Relaxed structures: As3SbSe2Te4

In As3SbSe2Te4, one Se atom in 8 (6-fold site) was replaced by S or I. All runs used one cell of 40 atoms, in which the atoms and the lattice relaxed.

As3SbSe2Te4 (Pm), relaxed in PBEsol (VASP) (doubtful):
{"group": "Pm", "cell": {"a": 6.9, "b": 4.023, "c": 9.742, "beta": 102.69}, "sites": [["As", "1a", 0.2282, 0, 0.6002], ["As", "1a", 0.5772, 0, 0.7533], ["As", "1b", 0.6943, 0.5, 0.6213], ["Sb", "1b", 0.0973, 0.5, 0.7503], ["Se", "1b", 0.2808, 0.5, 0.3574], ["Se", "1b", 0.5099, 0.5, 0.0118], ["Te", "1a", 0.3915, 0, 0.1825], ["Te", "1a", 0.785, 0, 0.3973], ["Te", "1a", 0.9932, 0, 0.9827], ["Te", "1b", 0.8926, 0.5, 0.1931]]}

S substituting for Se (6-fold site) in As3SbSe2Te4 (Pm), 1 in 8, relaxed in PBEsol (VASP) (doubtful):
40
Lattice="4.6628 0 9.5801 -6.8782 8.0387 -0.0739 -6.8782 -8.0387 -0.0739" pbc="T T T"
Se -10.28 -1.98 0.034
Se -10.26 2.01 -0.024
Se -3.402 -2.039 0.108
Se -3.383 2.01 0.095
Te -11.476 0.022 1.595
Te -4.598 -4.041 1.669
Te -4.57 -0.003 1.71
Te -8.025 2.01 1.745
Te -4.57 4.023 1.71
Te -8.039 -1.995 1.804
Te -1.114 2.01 1.803
Te -1.161 -2.024 1.878
S -5.753 -6.029 3.125
Se -5.732 -2.027 3.359
Se -5.731 2.01 3.353
Se -5.732 6.047 3.359
Te -9.263 0.025 3.69
Te -2.384 -4.044 3.764
Te -2.337 0.012 3.766
Te -2.337 4.008 3.766
As -6.645 -4.018 5.644
As -6.647 0.008 5.652
As 0.233 -0.001 5.718
As -6.647 4.011 5.652
As -3.492 -6.029 5.903
As -3.487 -2.018 5.878
As -3.487 2.01 5.885
As -3.487 6.037 5.878
As -4.59 -4.018 7.138
Sb -7.873 -2.019 7.053
Sb -0.995 -2.001 7.127
As -4.585 -0.002 7.124
Sb -7.884 2.01 7.084
Sb -1.003 2.01 7.136
As -4.585 4.022 7.124
As 2.288 -0.001 7.212
Te -2.237 -3.992 9.347
Te -9.115 -0.027 9.273
Te -2.206 -0.004 9.358
Te -2.206 4.024 9.358
